Crystal record: RbTlAg2Te2 (P-3m1)

This crystal was derived from RbKAg2Te2 (P-3m1) by replacing K by Tl.

Method
Structure relaxed by HSE06 in the program VASP. Also run on that structure: r2SCAN+rVV10 (VASP). Relaxed separately: r2SCAN (VASP) and the machine-learned potential PET-MAD-S 1.6.

Computing times, on virtual CPUs of a shared Intel Xeon server
Method | k-points | One run
HSE06 (VASP) | 4×4×2 | not given
r2SCAN (VASP) | 7×7×3 | not given
r2SCAN+rVV10 (VASP) | 7×7×3 | not given
TASK (GPAW) | 7×7×3 | 2.5 min on 2 CPUs
B3PW91 (VASP) | 4×4×2 | not given
PET-MAD-S 1.6 | n/a | under 1 s on 1 CPU
One run is the wall time to compute the 6-atom cell from scratch, at fixed geometry with those k-points, plus any analysis of its bands, orbitals and charges, which differs between methods. Semilocal runs correct the energies, forces and stresses of HSE06 (VASP) for a coarse k-mesh, and a single run's time leaves them out.

Spin-orbit coupling is left out of the properties listed below, though the crystal holds Te and Tl. The HSE06 k-mesh is coarse, which can put its gap about 0.05 eV off.

Structure
data_RbTlAg2Te2
_symmetry_space_group_name_H-M 'P-3m1'
_symmetry_Int_Tables_number 164
_cell_length_a 4.809
_cell_length_b 4.809
_cell_length_c 9.856
_cell_angle_alpha 90
_cell_angle_beta 90
_cell_angle_gamma 120
loop_
_atom_site_label
_atom_site_fract_x
_atom_site_fract_y
_atom_site_fract_z
Tl1 0 0 0.5
Rb1 0 0 0
Ag1 0.3333 0.6667 0.279
Te1 0.6667 0.3333 0.262

Stability
At 0 K, PET-MAD-S 1.6 finds no imaginary vibration in a supercell of 24 atoms.

Properties
Property | Method and value
Band gap (eV) | HSE06 gives 1.13, r2SCAN gives 0.71, r2SCAN+rVV10 gives 0.67
Formation energy (eV/atom) | HSE06 gives −0.537, r2SCAN gives −0.521, PET-MAD-S 1.6 gives −0.533
Volume per atom (Å³) | HSE06 gives 32.90, r2SCAN gives 32.32, PET-MAD-S 1.6 gives 32.30
Bulk modulus (GPa) | PET-MAD-S 1.6 gives 27
Harmonic-mean electron mass (m_e) | r2SCAN gives 0.095
Harmonic-mean hole mass (m_e) | r2SCAN gives 0.43

In HSE06 the valence edge is mainly Te p and Ag d; the conduction edge is mainly Ag s and Te s. Local-orbital LDA in the program SIESTA disagrees on the band gap, giving 0.22 eV. All-electron PBEsol in the program FLEUR disagrees on the band gap, giving 0.23 eV.